Relaxed structures: Ag2S

In Ag2S, one S atom in 8 was replaced by N, Sb or I. All runs used one cell of 24 atoms, in which the atoms and the lattice relaxed.

N substituting for S in Ag2S (Cmcm), 1 in 8, spin-polarized, relaxed in PBE:
{"group": "Fmm2", "cell": {"a": 8.906, "b": 15.76, "c": 14.926}, "sites": [["Ag", "4a", 0, 0, 0.4184], ["Ag", "4a", 0, 0, 0.8011], ["Ag", "8b", 0.25, 0.25, 0.1373], ["Ag", "8c", 0, 0.117, 0.6387], ["Ag", "8c", 0, 0.1185, 0.1269], ["Ag", "8c", 0, 0.2476, 0.3861], ["Ag", "8d", 0.2382, 0, 0.5647], ["Ag", "16e", 0.2496, 0.1192, 0.8848], ["N", "4a", 0, 0, 0.569], ["S", "4a", 0, 0, 0.0233], ["S", "8b", 0.25, 0.25, 0.4678], ["S", "8c", 0, 0.2482, 0.2156], ["S", "8d", 0.2246, 0, 0.2875]]}

Sb substituting for S in Ag2S (Cmcm), 1 in 8, spin-polarized, relaxed in PBE:
{"group": "Fmm2", "cell": {"a": 8.991, "b": 16.188, "c": 15.371}, "sites": [["Ag", "4a", 0, 0, 0.4176], ["Ag", "4a", 0, 0, 0.8658], ["Ag", "8b", 0.25, 0.25, 0.117], ["Ag", "8c", 0, 0.1241, 0.6174], ["Ag", "8c", 0, 0.1297, 0.1295], ["Ag", "8c", 0, 0.249, 0.8661], ["Ag", "8d", 0.242, 0, 0.1281], ["Ag", "16e", 0.2471, 0.1237, 0.3727], ["S", "4a", 0, 0, 0.7021], ["S", "8b", 0.25, 0.25, 0.2887], ["S", "8c", 0, 0.2491, 0.5352], ["S", "8d", 0.2335, 0, 0.9617], ["Sb", "4a", 0, 0, 0.2364]]}

I substituting for S in Ag2S (Cmcm), 1 in 8, relaxed in PBE:
{"group": "Fmm2", "cell": {"a": 8.979, "b": 16.033, "c": 15.844}, "sites": [["Ag", "4a", 0, 0, 0.0428], ["Ag", "4a", 0, 0, 0.6413], ["Ag", "8b", 0.25, 0.25, 0.379], ["Ag", "8c", 0, 0.1194, 0.3858], ["Ag", "8c", 0, 0.1271, 0.8815], ["Ag", "8c", 0, 0.2496, 0.131], ["Ag", "8d", 0.2426, 0, 0.8827], ["Ag", "16e", 0.2458, 0.1263, 0.625], ["I", "4a", 0, 0, 0.2605], ["S", "4a", 0, 0, 0.7977], ["S", "8b", 0.25, 0.25, 0.213], ["S", "8c", 0, 0.2476, 0.4653], ["S", "8d", 0.2287, 0, 0.5406]]}
